Relaxed structures: Hf2Sb

In Hf2Sb, one Sb atom in 16 was replaced by Si, Cd or Bi. All runs used one cell of 48 atoms, in which the atoms and the lattice relaxed.

Hf2Sb (I4/mmm), relaxed in r2SCAN:
{"group": "I4/mmm", "cell": {"a": 3.694, "c": 9.534}, "sites": [["Hf", "4e", 0, 0, 0.3376], ["Sb", "2a", 0, 0, 0]]}

Hf2Sb (I4/mmm), relaxed in PBEsol:
{"group": "I4/mmm", "cell": {"a": 3.661, "c": 9.446}, "sites": [["Hf", "4e", 0, 0, 0.3368], ["Sb", "2a", 0, 0, 0]]}

Hf2Sb (I4/mmm), relaxed in HSE06:
{"group": "I4/mmm", "cell": {"a": 3.69, "c": 9.589}, "sites": [["Hf", "4e", 0, 0, 0.3385], ["Sb", "2a", 0, 0, 0]]}

Hf2Sb (I4/mmm), relaxed in HSE12s:
{"group": "I4/mmm", "cell": {"a": 3.691, "c": 9.603}, "sites": [["Hf", "4e", 0, 0, 0.3386], ["Sb", "2a", 0, 0, 0]]}

Si substituting for Sb in Hf2Sb (I4/mmm), 1 in 16, relaxed in r2SCAN:
{"group": "I4/mmm", "cell": {"a": 10.412, "c": 19.047}, "sites": [["Hf", "4e", 0, 0, 0.1687], ["Hf", "4e", 0, 0, 0.3312], ["Hf", "8g", 0, 0.5, 0.168], ["Hf", "16m", 0.2491, 0.2491, 0.1687], ["Hf", "16n", 0, 0.2427, 0.0797], ["Hf", "16n", 0, 0.2501, 0.4188], ["Sb", "2b", 0, 0, 0.5], ["Sb", "4c", 0, 0.5, 0], ["Sb", "8h", 0.2494, 0.2494, 0.5], ["Sb", "16n", 0, 0.2506, 0.2505], ["Si", "2a", 0, 0, 0]]}

Si substituting for Sb in Hf2Sb (I4/mmm), 1 in 16, relaxed in PBEsol:
{"group": "I4/mmm", "cell": {"a": 10.324, "c": 18.862}, "sites": [["Hf", "4e", 0, 0, 0.1681], ["Hf", "4e", 0, 0, 0.3315], ["Hf", "8g", 0, 0.5, 0.1676], ["Hf", "16m", 0.2492, 0.2492, 0.1683], ["Hf", "16n", 0, 0.2429, 0.08], ["Hf", "16n", 0, 0.2502, 0.4184], ["Sb", "2b", 0, 0, 0.5], ["Sb", "4c", 0, 0.5, 0], ["Sb", "8h", 0.2494, 0.2494, 0.5], ["Sb", "16n", 0, 0.2506, 0.2503], ["Si", "2a", 0, 0, 0]]}

Si substituting for Sb in Hf2Sb (I4/mmm), 1 in 16, relaxed in HSE06:
{"group": "I4/mmm", "cell": {"a": 10.4, "c": 19.175}, "sites": [["Hf", "4e", 0, 0, 0.1697], ["Hf", "4e", 0, 0, 0.331], ["Hf", "8g", 0, 0.5, 0.1685], ["Hf", "16m", 0.249, 0.249, 0.1692], ["Hf", "16n", 0, 0.2428, 0.0793], ["Hf", "16n", 0, 0.25, 0.4193], ["Sb", "2b", 0, 0, 0.5], ["Sb", "4c", 0, 0.5, 0], ["Sb", "8h", 0.2494, 0.2494, 0.5], ["Sb", "16n", 0, 0.2506, 0.2507], ["Si", "2a", 0, 0, 0]]}

Si substituting for Sb in Hf2Sb (I4/mmm), 1 in 16, relaxed in HSE12s:
{"group": "I4/mmm", "cell": {"a": 10.404, "c": 19.203}, "sites": [["Hf", "4e", 0, 0, 0.1697], ["Hf", "4e", 0, 0, 0.331], ["Hf", "8g", 0, 0.5, 0.1686], ["Hf", "16m", 0.2491, 0.2491, 0.1693], ["Hf", "16n", 0, 0.2429, 0.0793], ["Hf", "16n", 0, 0.2501, 0.4194], ["Sb", "2b", 0, 0, 0.5], ["Sb", "4c", 0, 0.5, 0], ["Sb", "8h", 0.2494, 0.2494, 0.5], ["Sb", "16n", 0, 0.2505, 0.2507], ["Si", "2a", 0, 0, 0]]}

Cd substituting for Sb in Hf2Sb (I4/mmm), 1 in 16, relaxed in r2SCAN:
{"group": "I4/mmm", "cell": {"a": 10.423, "c": 19.125}, "sites": [["Cd", "2a", 0, 0, 0], ["Hf", "4e", 0, 0, 0.169], ["Hf", "4e", 0, 0, 0.3309], ["Hf", "8g", 0, 0.5, 0.1687], ["Hf", "16m", 0.2497, 0.2497, 0.3311], ["Hf", "16n", 0, 0.2487, 0.0817], ["Hf", "16n", 0, 0.2489, 0.4193], ["Sb", "2b", 0, 0, 0.5], ["Sb", "4c", 0, 0.5, 0], ["Sb", "8h", 0.2486, 0.2486, 0], ["Sb", "16n", 0, 0.2505, 0.2496]]}

Cd substituting for Sb in Hf2Sb (I4/mmm), 1 in 16, relaxed in PBEsol:
{"group": "I4/mmm", "cell": {"a": 10.337, "c": 18.932}, "sites": [["Cd", "2a", 0, 0, 0], ["Hf", "4e", 0, 0, 0.1687], ["Hf", "4e", 0, 0, 0.3313], ["Hf", "8g", 0, 0.5, 0.1683], ["Hf", "16m", 0.2498, 0.2498, 0.3314], ["Hf", "16n", 0, 0.2487, 0.082], ["Hf", "16n", 0, 0.249, 0.4189], ["Sb", "2b", 0, 0, 0.5], ["Sb", "4c", 0, 0.5, 0], ["Sb", "8h", 0.2487, 0.2487, 0], ["Sb", "16n", 0, 0.2506, 0.2497]]}

Cd substituting for Sb in Hf2Sb (I4/mmm), 1 in 16, relaxed in HSE06:
{"group": "I4/mmm", "cell": {"a": 10.412, "c": 19.262}, "sites": [["Cd", "2a", 0, 0, 0], ["Hf", "4e", 0, 0, 0.1693], ["Hf", "4e", 0, 0, 0.3302], ["Hf", "8g", 0, 0.5, 0.1693], ["Hf", "16m", 0.2496, 0.2496, 0.3305], ["Hf", "16n", 0, 0.2486, 0.0812], ["Hf", "16n", 0, 0.2487, 0.4199], ["Sb", "2b", 0, 0, 0.5], ["Sb", "4c", 0, 0.5, 0], ["Sb", "8h", 0.2489, 0.2489, 0], ["Sb", "16n", 0, 0.2506, 0.2495]]}

Cd substituting for Sb in Hf2Sb (I4/mmm), 1 in 16, relaxed in HSE12s:
{"group": "I4/mmm", "cell": {"a": 10.416, "c": 19.291}, "sites": [["Cd", "2a", 0, 0, 0], ["Hf", "4e", 0, 0, 0.1695], ["Hf", "4e", 0, 0, 0.3303], ["Hf", "8g", 0, 0.5, 0.1694], ["Hf", "16m", 0.2496, 0.2496, 0.3305], ["Hf", "16n", 0, 0.2488, 0.42], ["Hf", "16n", 0, 0.2489, 0.0813], ["Sb", "2b", 0, 0, 0.5], ["Sb", "4c", 0, 0.5, 0], ["Sb", "8h", 0.2488, 0.2488, 0], ["Sb", "16n", 0, 0.2505, 0.2495]]}

Bi substituting for Sb in Hf2Sb (I4/mmm), 1 in 16, relaxed in r2SCAN:
{"group": "I4/mmm", "cell": {"a": 10.458, "c": 19.091}, "sites": [["Bi", "2a", 0, 0, 0], ["Hf", "4e", 0, 0, 0.1696], ["Hf", "4e", 0, 0, 0.3313], ["Hf", "8g", 0, 0.5, 0.169], ["Hf", "16m", 0.2498, 0.2498, 0.3311], ["Hf", "16n", 0, 0.2499, 0.4189], ["Hf", "16n", 0, 0.2522, 0.0819], ["Sb", "2b", 0, 0, 0.5], ["Sb", "4c", 0, 0.5, 0], ["Sb", "8h", 0.2498, 0.2498, 0], ["Sb", "16n", 0, 0.25, 0.25]]}

Bi substituting for Sb in Hf2Sb (I4/mmm), 1 in 16, relaxed in PBEsol:
{"group": "I4/mmm", "cell": {"a": 10.366, "c": 18.918}, "sites": [["Bi", "2a", 0, 0, 0], ["Hf", "4e", 0, 0, 0.1693], ["Hf", "4e", 0, 0, 0.3317], ["Hf", "8g", 0, 0.5, 0.1687], ["Hf", "16m", 0.2498, 0.2498, 0.3315], ["Hf", "16n", 0, 0.2499, 0.4185], ["Hf", "16n", 0, 0.2523, 0.0823], ["Sb", "2b", 0, 0, 0.5], ["Sb", "4c", 0, 0.5, 0], ["Sb", "8h", 0.2498, 0.2498, 0], ["Sb", "16n", 0, 0.25, 0.25]]}

Bi substituting for Sb in Hf2Sb (I4/mmm), 1 in 16, relaxed in HSE06:
{"group": "I4/mmm", "cell": {"a": 10.446, "c": 19.201}, "sites": [["Bi", "2a", 0, 0, 0], ["Hf", "4e", 0, 0, 0.17], ["Hf", "4e", 0, 0, 0.3309], ["Hf", "8g", 0, 0.5, 0.1695], ["Hf", "16m", 0.2498, 0.2498, 0.3307], ["Hf", "16n", 0, 0.25, 0.4193], ["Hf", "16n", 0, 0.2521, 0.0814], ["Sb", "2b", 0, 0, 0.5], ["Sb", "4c", 0, 0.5, 0], ["Sb", "8h", 0.2498, 0.2498, 0], ["Sb", "16n", 0, 0.25, 0.25]]}

Bi substituting for Sb in Hf2Sb (I4/mmm), 1 in 16, relaxed in HSE12s:
{"group": "I4/mmm", "cell": {"a": 10.45, "c": 19.228}, "sites": [["Bi", "2a", 0, 0, 0], ["Hf", "4e", 0, 0, 0.1701], ["Hf", "4e", 0, 0, 0.3308], ["Hf", "8g", 0, 0.5, 0.1695], ["Hf", "16m", 0.2498, 0.2498, 0.3306], ["Hf", "16n", 0, 0.2499, 0.4193], ["Hf", "16n", 0, 0.2521, 0.0813], ["Sb", "2b", 0, 0, 0.5], ["Sb", "4c", 0, 0.5, 0], ["Sb", "8h", 0.2498, 0.2498, 0], ["Sb", "16n", 0, 0.25, 0.2499]]}
